NaMoCl6 (R-3)

The starting structure is a calculated one from the Alexandria database (agm003767844).

Structure relaxed by r2SCAN in our DFT code. Relaxed separately: PBEsol (our DFT code).

Computing times, on virtual CPUs of a shared AMD EPYC server
Method | k-points | One run
r2SCAN (our DFT code) | 7×7×7 | 1.7 min on 1 CPU
PBEsol (our DFT code) | 7×7×7 | 66 s on 1 CPU
r2SCAN+SOC (VASP) | 7×7×7 | not given
SCAN (VASP) | 7×7×7 | not given
OFR2 (VASP) | 7×7×7 | not given
sX-LDA (VASP) | 4×4×4 | not given
PBEsol+DMFT (w2dynamics) | 6×6×6 | not given
One run is the wall time to compute the 8-atom cell from scratch, at fixed geometry with those k-points, plus any analysis of its bands, orbitals and charges, which differs between methods. DMFT's k-points and times are for primitive cells, which can have fewer atoms, and one run covers its bands and all the iterations of its loop.

r2SCAN tends to overstate a metal's moments. r2SCAN often misses the gap of magnetic compounds like this one. Bulk NaMoCl6 was computed with parallel spins. At its relaxed geometry under PBEsol, the lower of two antiparallel starts ends about 15 meV per magnetic atom higher, and no other order was tried. The k-mesh alone can make changes of about 3% in the density of states, so its trend here is hardly resolved.

The crystal is trigonal (R-3). Its primitive cell in JSON:
{"lattice_angstrom": [[-5.8427, 3.173, 1.8319], [-5.8427, 0.0, -3.6638], [-5.8427, -3.173, 1.8319]], "species": ["Na", "Cl", "Cl", "Cl", "Cl", "Cl", "Cl", "Mo"], "fractional": [[0.0, 0.0, 0.0], [0.889, 0.2872, 0.5534], [0.111, 0.7128, 0.4466], [0.2872, 0.5534, 0.889], [0.7128, 0.4466, 0.111], [0.5534, 0.889, 0.2872], [0.4466, 0.111, 0.7128], [0.5, 0.5, 0.5]]}

At 0 K, r2SCAN finds it unstable, with imaginary vibration at the zone centre (down to 363i cm⁻¹), though PBEsol finds no imaginary vibration at the zone centre.

Method | Formation energy (eV/atom) | Spin moment per atom (μB) | Volume per atom (Å³) | Bulk modulus (GPa)
r2SCAN | −1.277 | 0.12 | 25.47 | n/a
PBEsol | −1.110 | 0.12 | 24.81 | 13

It has no band gap in r2SCAN, and the states at the Fermi level are mainly Mo d and Cl p. Local-orbital LDA in the program SIESTA disagrees on the volume per atom, giving 22.19 Å³. The machine-learned potential PET-OMat-S disagrees on the volume per atom, giving 27.48 Å³. The hybrid HSE06 in our DFT code has no result, as its electronic state failed the program's own checks. The hybrid HSE06 in the program VASP has no result, as it failed a test of convergence. Dynamical mean-field theory (PBEsol+DMFT in w2dynamics; U = 3.7 eV and J = 0.53 eV on Mo d; a static U of 4 eV on Cl p) describes the paramagnet at 600 K. Such results depend on U and J, and some true Mott insulators stay metals. The paramagnet is a metal whose quasiparticles are damped, so its mass enhancement is rough. It has a mass enhancement of 1.8 and unscreened d moments of up to 0.9 μB.